Relaxed structures: TiNb2Ru3

Films of TiNb2Ru3 with (110) faces were cut to different thicknesses. Each has the bulk's composition, and bare surfaces. The in-plane lattice was held at the bulk's, and all atoms relaxed.

TiNb2Ru3 (P4/mmm), relaxed in PBEsol:
{"group": "P4/mmm", "cell": {"a": 3.04, "c": 9.734}, "sites": [["Nb", "2g", 0, 0, 0.3276], ["Ru", "1d", 0.5, 0.5, 0.5], ["Ru", "2h", 0.5, 0.5, 0.1543], ["Ti", "1a", 0, 0, 0]]}

The (110) surface of TiNb2Ru3 (P4/mmm), 4.3 Å film, relaxed in r2SCAN:
12
Lattice="9.7667 0 0 0 4.3341 0 0 0 15.1499" pbc="T T F"
Ti 0 2.167 6.517
Nb 3.219 2.167 6.453
Nb 6.548 2.167 6.453
Ru 1.641 0 6.649
Ru 8.126 0 6.649
Ru 4.883 0 6.672
Ru 1.641 2.167 8.501
Ru 4.883 2.167 8.478
Ru 8.126 2.167 8.501
Ti 0 0 8.633
Nb 3.219 0 8.697
Nb 6.548 0 8.697

The (110) surface of TiNb2Ru3 (P4/mmm), 4.3 Å film, relaxed in PBEsol:
12
Lattice="9.7343 0 0 0 4.2996 0 0 0 15.1499" pbc="T T F"
Ti 0 2.15 6.519
Nb 3.209 2.15 6.461
Nb 6.526 2.15 6.461
Ru 1.63 0 6.655
Ru 4.867 0 6.676
Ru 8.104 0 6.655
Ru 1.63 2.15 8.495
Ru 4.867 2.15 8.474
Ru 8.104 2.15 8.495
Ti 0 0 8.63
Nb 3.209 0 8.689
Nb 6.526 0 8.689

The (110) surface of TiNb2Ru3 (P4/mmm), 6.4 Å film, relaxed in r2SCAN:
18
Lattice="9.7667 0 0 0 4.3341 0 0 0 17.2998" pbc="T T F"
Nb 3.215 2.167 6.35
Nb 6.552 2.167 6.35
Ti 0 2.167 6.421
Ru 1.629 0 6.627
Ru 4.883 0 6.627
Ru 8.138 0 6.627
Ti 0 0 8.65
Nb 3.22 0 8.65
Nb 6.547 0 8.65
Ru 1.623 2.167 8.65
Ru 4.883 2.167 8.65
Ru 8.144 2.167 8.65
Ru 1.629 0 10.673
Ru 4.883 0 10.673
Ru 8.138 0 10.673
Ti 0 2.167 10.879
Nb 3.215 2.167 10.95
Nb 6.552 2.167 10.95

The (110) surface of TiNb2Ru3 (P4/mmm), 6.4 Å film, relaxed in PBEsol:
18
Lattice="9.7343 0 0 0 4.2996 0 0 0 17.2998" pbc="T T F"
Nb 3.214 2.15 6.387
Nb 6.52 2.15 6.387
Ti 0 2.15 6.453
Ru 1.616 0 6.633
Ru 4.867 0 6.635
Ru 8.118 0 6.633
Ti 0 0 8.65
Nb 3.203 0 8.65
Nb 6.531 0 8.65
Ru 1.591 2.15 8.65
Ru 4.867 2.15 8.65
Ru 8.143 2.15 8.65
Ru 1.616 0 10.667
Ru 4.867 0 10.665
Ru 8.118 0 10.667
Ti 0 2.15 10.847
Nb 3.214 2.15 10.913
Nb 6.52 2.15 10.913

The (110) surface of TiNb2Ru3 (P4/mmm), 8.6 Å film, relaxed in r2SCAN:
24
Lattice="9.7667 0 0 0 4.3341 0 0 0 19.4497" pbc="T T F"
Nb 3.215 2.167 6.311
Nb 6.551 2.167 6.311
Ti 0 2.167 6.384
Ru 1.63 0 6.608
Ru 4.883 0 6.61
Ru 8.137 0 6.608
Ti 0 0 8.59
Nb 3.21 0 8.579
Nb 6.557 0 8.579
Ru 1.592 2.167 8.625
Ru 4.883 2.167 8.615
Ru 8.175 2.167 8.625
Ru 1.592 0 10.824
Ru 4.883 0 10.835
Ru 8.175 0 10.824
Ti 0 2.167 10.86
Nb 3.21 2.167 10.871
Nb 6.557 2.167 10.871
Ru 1.63 2.167 12.842
Ru 4.883 2.167 12.84
Ru 8.137 2.167 12.842
Ti 0 0 13.066
Nb 3.215 0 13.139
Nb 6.551 0 13.139

The (110) surface of TiNb2Ru3 (P4/mmm), 8.6 Å film, relaxed in PBEsol:
24
Lattice="9.7343 0 0 0 4.2996 0 0 0 19.4497" pbc="T T F"
Ti 0 2.15 6.429
Nb 3.223 2.15 6.379
Nb 6.511 2.15 6.379
Ru 1.618 0 6.623
Ru 4.867 0 6.619
Ru 8.117 0 6.623
Ti 0 0 8.603
Nb 3.194 0 8.607
Nb 6.54 0 8.607
Ru 1.56 2.15 8.632
Ru 4.867 2.15 8.617
Ru 8.174 2.15 8.632
Ru 1.56 0 10.817
Ru 4.867 0 10.833
Ru 8.174 0 10.817
Ti 0 2.15 10.847
Nb 3.194 2.15 10.843
Nb 6.54 2.15 10.843
Ru 1.618 2.15 12.826
Ru 4.867 2.15 12.83
Ru 8.117 2.15 12.826
Ti 0 0 13.021
Nb 3.223 0 13.071
Nb 6.511 0 13.071

The (110) surface of TiNb2Ru3 (P4/mmm), 10.7 Å film, relaxed in r2SCAN:
30
Lattice="9.7667 0 0 0 4.3341 0 0 0 21.5996" pbc="T T F"
Ti 0 2.167 6.35
Nb 3.216 2.167 6.297
Nb 6.55 2.167 6.297
Ru 1.63 0 6.599
Ru 4.883 0 6.6
Ru 8.137 0 6.599
Ti 0 0 8.567
Nb 3.208 0 8.573
Nb 6.559 0 8.573
Ru 1.57 2.167 8.617
Ru 4.883 2.167 8.594
Ru 8.197 2.167 8.617
Ru 1.56 0 10.8
Ru 4.883 0 10.8
Ru 8.207 0 10.8
Ti 0 2.167 10.8
Nb 3.209 2.167 10.8
Nb 6.557 2.167 10.8
Ti 0 0 13.032
Nb 3.208 0 13.026
Nb 6.559 0 13.026
Ru 1.57 2.167 12.983
Ru 4.883 2.167 13.006
Ru 8.197 2.167 12.983
Ru 1.63 0 15
Ru 4.883 0 14.999
Ru 8.137 0 15
Ti 0 2.167 15.25
Nb 3.216 2.167 15.303
Nb 6.55 2.167 15.303

The (110) surface of TiNb2Ru3 (P4/mmm), 10.7 Å film, relaxed in PBEsol:
30
Lattice="9.7343 0 0 0 4.2996 0 0 0 21.5996" pbc="T T F"
Ti 0 2.15 6.396
Nb 3.212 2.15 6.362
Nb 6.522 2.15 6.362
Ru 1.62 0 6.624
Ru 4.867 0 6.638
Ru 8.115 0 6.624
Ti 0 0 8.587
Nb 3.191 0 8.612
Nb 6.544 0 8.612
Ru 1.548 2.15 8.627
Ru 4.867 2.15 8.614
Ru 8.186 2.15 8.627
Ru 1.538 0 10.8
Ru 4.867 0 10.8
Ru 8.197 0 10.8
Ti 0 2.15 10.8
Nb 3.192 2.15 10.8
Nb 6.542 2.15 10.8
Ti 0 0 13.013
Nb 3.191 0 12.987
Nb 6.544 0 12.987
Ru 1.548 2.15 12.972
Ru 4.867 2.15 12.986
Ru 8.186 2.15 12.972
Ru 1.62 0 14.975
Ru 4.867 0 14.962
Ru 8.115 0 14.975
Ti 0 2.15 15.204
Nb 3.212 2.15 15.238
Nb 6.522 2.15 15.238
